Orthorhombic LiMnO2 from first principles

The starting structure is Materials Project mp-556415.

Method
VASP relaxed the atoms and the lattice in PBE+U, with PBE PAW potentials (Li_sv, O, Mn_pv), a 520 eV cutoff, Gaussian smearing of 0.05 eV, U = 3.9 eV on Mn d and 6×6×6 k-points along the computed cell's own vectors. r2SCAN was run once at that geometry, with no U, from the same starting spins. The spins are collinear and spin–orbit coupling is left out, so no moment has an orbital part. An atom's moment is the part within a sphere round it, so the atoms' moments needn't add up to the cell's. In a test, such moments on V to Ni lay typically 0.2 to 0.4 μB from measured ordered moments. In a test, a search of spin orders like the one below ended with antiparallel spins for three in four known antiferromagnets, and with parallel ones for seven in eight ferromagnets.

Computing times, on virtual CPUs of a shared server
Method | k-points | Work | Runs | Total CPU time
PBE+U (VASP) | 6×6×6 | 1 cell of 16 atoms, relaxed | 7 | 92 min
r2SCAN (VASP) | 6×6×6 | 1 cell of 16 atoms, fixed geometry | 1 | 30 min
A total includes any relaxation, mostly from another method's geometry, and further runs for band edges, spin states, other properties or references, whose cells and meshes can differ.

The relaxed crystal lies within 0.1 Å of the higher symmetry I41/amd. In a test of crystals so near a higher symmetry, about one in twenty had stopped over 1 meV per atom short of its minimum. The PBE+U formation energy is against the pure elements, each relaxed by the same method but with no U on Mn. It includes the fitted corrections of Wang et al. (2021) that the Materials Project uses: −0.687 eV for each O and −1.668 eV for each Mn. In a test on known compounds, such values lay typically 0.05 eV per atom from measured enthalpies, and over 0.18 in one case of ten. It doesn't show whether the crystal is stable against other compounds.

Results
Property | Method and value
Net spin moment of the 16-atom cell | PBE+U gives 0.00 μB, r2SCAN gives 0.00 μB
Formation energy | PBE+U gives −2.168 eV/atom
Volume | PBE+U gives 9.61 Å³ per atom

In PBE+U the state given has antiparallel spins that cancel, and a gap at the computed k-points. Its spins started with sizes of 5 μB on Mn. The crystal was first relaxed from a start with parallel spins, and two other patterns of signs were then tried at that geometry. The lower lay 48 meV per atom of Mn below the first state, so it was relaxed in its turn and is the one given. The first had parallel spins, with a net moment of 16.00 μB for this cell. An order that wasn't tried may lie lower. The relaxation kept the symmetry of the atoms and their starting spins. Any distortions of under 0.02 Å were then averaged out. The crystal started in the space group I41/amd and ended in Fddd. That change may belong to this one state at 0 K, and need not be seen in a sample.

Structure
The crystal is orthorhombic (Fddd). Its 16-atom cell in extended XYZ format, in Å:
16
Lattice="-2.8698 2.8698 4.6916 2.8698 -2.8698 4.6916 2.8545 2.8545 -4.6916" pbc="T T T"
Li -0.004 1.431 5.865
Li 1.431 -0.004 3.519
Li 2.858 1.423 1.173
Li 1.423 2.858 -1.173
O -0.005 1.532 3.515
O 1.33 -0.002 1.169
O 2.867 -1.54 3.522
O 2.857 1.525 3.522
O 1.322 2.86 1.177
O 1.532 -0.005 5.868
O 4.394 -0.013 1.169
O 2.86 1.322 -1.177
Mn -1.439 2.866 3.519
Mn -0.004 1.431 1.173
Mn 1.423 2.858 3.519
Mn -0.011 4.293 1.173

Spin moments in μB, in the same order of atoms:
PBE+U: 0.00 0.00 0.00 0.00 0.04 0.04 0.04 −0.04 −0.04 0.04 −0.04 −0.04 3.81 3.81 −3.81 −3.81
r2SCAN: 0.00 0.00 0.00 0.00 0.06 0.06 0.06 −0.06 −0.06 0.06 −0.06 −0.06 3.67 3.67 −3.67 −3.67